Magnetic moments of NiTlOF3 (P21)

The starting structure is that of LiVOF3 (P21), with V replaced by Ni, and Li replaced by Tl.

VASP relaxed the atoms and the lattice in PBE+U, with PBE PAW potentials (O, F, Ni_pv, Tl_d), a 520 eV cutoff, Gaussian smearing of 0.05 eV, U = 6.2 eV on Ni d and 5×4×2 k-points along the computed cell's own vectors. r2SCAN was run once at that geometry, with no U, from the same starting spins. The spins are collinear and spin–orbit coupling is left out, so no moment has an orbital part. An atom's moment is the part within a sphere round it, so the atoms' moments needn't add up to the cell's. In a test, such moments on V to Ni lay typically 0.2 to 0.4 μB from measured ordered moments. In a test, a search of spin orders like the one below ended with antiparallel spins for three in four known antiferromagnets, and with parallel ones for seven in eight ferromagnets.

Computing times, on virtual CPUs of a shared Intel Xeon server
Method | k-points | Work | Runs | Total CPU time
PBE+U (VASP) | 5×4×2 | 1 cell of 24 atoms, relaxed | 8 | 7.8 h
r2SCAN (VASP) | 5×4×2 | 1 cell of 24 atoms, fixed geometry | 1 | 2.2 h
A total includes any relaxation, mostly from another method's geometry, and further runs for band edges, spin states, other properties or references, whose cells and meshes can differ.

The atoms moved far, or the cell changed much in shape, as it relaxed. So its bonds may not be those of the starting structure. The PBE+U formation energy is against the pure elements, each relaxed by the same method but with no U on Ni. It includes the fitted corrections of Wang et al. (2021) that the Materials Project uses: −0.687 eV for each O, −0.462 eV for each F and −2.541 eV for each Ni. In a test on known compounds, such values lay typically 0.05 eV per atom from measured enthalpies, and over 0.18 in one case of ten. It doesn't show whether the crystal is stable against other compounds.

Property | Method and value
Net spin moment of the 24-atom cell | PBE+U gives 0.00 μB, r2SCAN gives 0.00 μB
Formation energy | PBE+U gives −1.809 eV/atom
Volume | PBE+U gives 13.62 Å³ per atom

In PBE+U the state given has antiparallel spins that cancel, and a gap at the computed k-points. Its spins started with sizes of 3 μB on Ni. The cell was doubled to hold this order. The crystal was first relaxed from a start with parallel spins, and two other patterns of signs were then tried at that geometry. The lower lay 13 meV per atom of Ni below the first state, so it was relaxed in its turn and is the one given. The first had parallel spins, with a net moment of 7.98 μB for this cell. An order that wasn't tried may lie lower. The relaxation kept the symmetry of the atoms and their starting spins. Any distortions of under 0.02 Å were then averaged out.

The crystal is monoclinic (P21). Its 24-atom cell in POSCAR format:
NiTlOF3
1.0
0 -5.0173 0
-5.6104 0 -0.6602
-1.4005 0 -11.7755
O F Ni Tl
4 12 4 4
Direct
0.17 0.5507 0.9399
0.67 0.9493 0.5601
0.17 0.0507 0.4399
0.67 0.4493 0.0601
0.2891 0.2208 0.6761
0.2325 0.0577 0.9355
0.1259 0.7166 0.6655
0.6259 0.7834 0.8345
0.7325 0.4423 0.5645
0.7891 0.2792 0.8239
0.2891 0.7208 0.1761
0.2325 0.5577 0.4355
0.1259 0.2166 0.1655
0.6259 0.2834 0.3345
0.7325 0.9423 0.0645
0.7891 0.7792 0.3239
0.9524 0.7506 0.5047
0.4524 0.7494 0.9953
0.9524 0.2506 0.0047
0.4524 0.2494 0.4953
0.8614 0.0494 0.6956
0.3614 0.4506 0.8044
0.8614 0.5494 0.1956
0.3614 0.9506 0.3044

Spin moments in μB, in the same order of atoms:
PBE+U: 0.00 0.00 0.00 0.00 −0.01 0.00 0.02 0.02 0.00 −0.01 0.01 0.00 −0.02 −0.02 0.00 0.01 1.80 1.80 −1.80 −1.80 0.00 0.00 0.00 0.00
r2SCAN: 0.00 0.00 0.00 0.00 −0.02 −0.01 0.03 0.03 −0.01 −0.02 0.02 0.01 −0.03 −0.03 0.01 0.02 1.70 1.70 −1.70 −1.70 −0.01 −0.01 0.01 0.01